Relaxed structures: AsP3

One point defect at a time was put into AsP3: P vacancy (site 3 of 3); As vacancy. The perfect cell has 64 atoms. Its lattice was held, and the atoms relaxed.

AsP3 (R3m), relaxed in rVV10:
{"group": "R3m", "cell": {"a": 3.447, "c": 25.83}, "sites": [["As", "3a", 0, 0, 0.0081], ["P", "3a", 0, 0, 0.4593], ["P", "3a", 0, 0, 0.6235], ["P", "3a", 0, 0, 0.839]]}

A neutral P vacancy (site 3 of 3) in AsP3 (R3m), 64-atom cell, relaxed in rVV10:
{"group": "R3m", "cell": {"a": 13.788, "c": 25.83}, "sites": [["As", "3a", 0, 0, 0.7401], ["As", "9b", 0.0006, 0.5003, 0.7421], ["As", "9b", 0.0828, 0.1657, 0.4066], ["As", "9b", 0.1667, 0.0833, 0.0759], ["As", "18c", 0.0004, 0.2514, 0.742], ["P", "3a", 0, 0, 0.1272], ["P", "3a", 0, 0, 0.9113], ["P", "9b", 0.0018, 0.5009, 0.1257], ["P", "9b", 0.0034, 0.5017, 0.9119], ["P", "9b", 0.0827, 0.1655, 0.7922], ["P", "9b", 0.0837, 0.1674, 0.5801], ["P", "9b", 0.0837, 0.1674, 0.9571], ["P", "9b", 0.1658, 0.0829, 0.4589], ["P", "9b", 0.1674, 0.3349, 0.6256], ["P", "9b", 0.1694, 0.0847, 0.6257], ["P", "9b", 0.1708, 0.0854, 0.242], ["P", "18c", 0.083, 0.4143, 0.5786], ["P", "18c", 0.0839, 0.4171, 0.7942], ["P", "18c", 0.0913, 0.4196, 0.9552]]}

A neutral As vacancy in AsP3 (R3m), 64-atom cell, relaxed in rVV10:
{"group": "R3m", "cell": {"a": 13.788, "c": 25.83}, "sites": [["As", "9b", 0.0015, 0.5008, 0.4905], ["As", "9b", 0.0848, 0.1697, 0.1563], ["As", "9b", 0.1681, 0.0841, 0.8256], ["As", "18c", 0.0022, 0.2419, 0.4944], ["P", "3a", 0, 0, 0.0414], ["P", "3a", 0, 0, 0.6616], ["P", "3a", 0, 0, 0.8761], ["P", "9b", 0.0778, 0.1556, 0.546], ["P", "9b", 0.0832, 0.1665, 0.3276], ["P", "9b", 0.0835, 0.1671, 0.7076], ["P", "9b", 0.1656, 0.0828, 0.3749], ["P", "9b", 0.1663, 0.0831, 0.9947], ["P", "9b", 0.1664, 0.0832, 0.2068], ["P", "9b", 0.1667, 0.3334, 0.2099], ["P", "9b", 0.1667, 0.3334, 0.3737], ["P", "9b", 0.1674, 0.3348, 0.9947], ["P", "18c", 0.0004, 0.2493, 0.6602], ["P", "18c", 0.082, 0.4152, 0.5426], ["P", "18c", 0.0825, 0.4155, 0.7072]]}
